Computed properties of HgZn4S3Te2 (Imm2)

This crystal was modelled from CdZn4S3Te2 (Imm2; itself made from ZnS by substitution) by replacing Cd by Hg.

How was it computed?
We optimised the atoms and lattice with plane-wave HSE06 in our DFT code, keeping the symmetry. For comparison we relaxed it with r2SCAN (our DFT code) and the machine-learned potential PET-OMat-S+D3(BJ).

Computing times, on virtual CPUs of a shared AMD EPYC server
Method | k-points | One run
HSE06 (our DFT code) | 4×4×4 | 77 s on 2 CPUs
r2SCAN (our DFT code) | 6×6×6 | 1.9 min on 1 CPU
TPSS (VASP) | 6×6×6 | not given
TASK (VASP) | 6×6×6 | not given
DD-r2SCANH (our DFT code) | 4×4×4 | 48 s on 4 CPUs
PET-OMat-S+D3(BJ) | n/a | under 1 s on 1 CPU
One run is the wall time to compute the 10-atom cell from scratch, at fixed geometry with those k-points, plus any analysis of its bands, orbitals and charges, which differs between methods. One run of DD-r2SCANH (our DFT code) leaves out the run for its permittivity. Semilocal runs correct the energies, forces and stresses of HSE06 (our DFT code) for a coarse k-mesh, and a single run's time leaves them out.

Spin-orbit coupling is left out of the properties listed below, though the crystal holds Hg and Te. The formation energy's elemental references include the S8 molecule. The HSE06 k-mesh is coarse, which can put its gap about 0.05 eV off.

What does the calculation predict?
Property | HSE06 | r2SCAN | PET-OMat-S+D3(BJ)
Band gap (eV) | 1.16 | 0.71 | n/a
Formation energy (eV/atom) | −0.660 | −0.641 | −0.521
Volume per atom (Å³) | 24.46 | 24.14 | 23.97
Bulk modulus (GPa) | n/a | n/a | 59

In HSE06 the gap is indirect. PBEsol in our DFT code disagrees on the band gap, giving 0.29 eV. Local-orbital vdW-DF-C09 in the program SIESTA disagrees on the band gap, giving 0.31 eV.

What is known of its stability?
At 0 K, HSE06 finds no imaginary vibration at the zone centre.

Where are the atoms?
data_HgZn4S3Te2
_symmetry_space_group_name_H-M 'Imm2'
_symmetry_Int_Tables_number 44
_cell_length_a 4.092
_cell_length_b 4.123
_cell_length_c 29.001
_cell_angle_alpha 90
_cell_angle_beta 90
_cell_angle_gamma 90
loop_
_atom_site_label
_atom_site_fract_x
_atom_site_fract_y
_atom_site_fract_z
S1 0 0.5 0.3446
S2 0.5 0 0.2591
S3 0.5 0 0.0424
Zn1 0 0 0.9993
Zn2 0 0 0.3878
Zn3 0 0 0.8018
Zn4 0 0 0.2156
Hg1 0 0 0.5954
Te1 0 0.5 0.1602
Te2 0.5 0 0.4438